Computed properties of Fe3Pt3Sb2As (P-6)

This crystal was derived from FePtP (P-62m; itself made from MnNiP by substitution) by replacing P by As, then replacing 66.7% of the As by Sb in an ordered pattern.

How was it computed?
We optimised the atoms and lattice with plane-wave PBE in VASP, keeping the symmetry. We then ran r2SCAN (VASP) on the result. For comparison we relaxed it with the machine-learned potential MACE-MPA-0.

Computing times, on virtual CPUs of a shared server
Method | k-points | One run
PBE (VASP) | 5×5×11 | 2.7 min on 2 CPUs
r2SCAN (VASP) | 5×5×11 | 3.3 min on 6 CPUs
MACE-MPA-0 | n/a | under 1 s on 1 CPU
One run is the wall time to compute the 9-atom cell from scratch, at fixed geometry with those k-points, plus any analysis of its bands, orbitals and charges, which differs between methods.

A machine-learned potential finds that this structure, once disturbed, distorts and gains at least 107 meV per atom. The density of states is a broadened average over interpolated bands, and can be 20% or more from the value at the Fermi level itself. The spins were started parallel, and another order may lie lower.

What does the calculation predict?
Property | Method and value
Formation energy (eV/atom) | PBE gives 0.089, MACE-MPA-0 gives 0.060
Spin moment per atom (μB) | PBE gives 0.89, r2SCAN gives 0.97
Volume per atom (Å³) | PBE gives 16.42, MACE-MPA-0 gives 16.71
Density of states within 0.4 eV of E_F (states/eV per atom) | PBE gives 1.01, r2SCAN gives 0.65

It has no band gap in PBE, and the states at the Fermi level are mainly Fe d. LDA in the program GPAW has no result, as it didn't converge within the allowed steps.

What is known of its stability?
At 0 K, MACE-MPA-0 finds it unstable, with imaginary vibration at the zone centre (down to 43i cm⁻¹). In PBE it is unstable against its elements.

Where are the atoms?
{"space_group": "P-6 (No. 174)", "abc_angstrom": [7.558, 7.558, 2.987], "angles": [90, 90, 120], "sites": [["Sb", "1a", 0, 0, 0], ["Sb", "1d", 0.3333, 0.6667, 0.5], ["As", "1f", 0.6667, 0.3333, 0.5], ["Fe", "3j", 0.6428, 0.0099, 0], ["Pt", "3k", 0.3248, 0.0156, 0.5]]}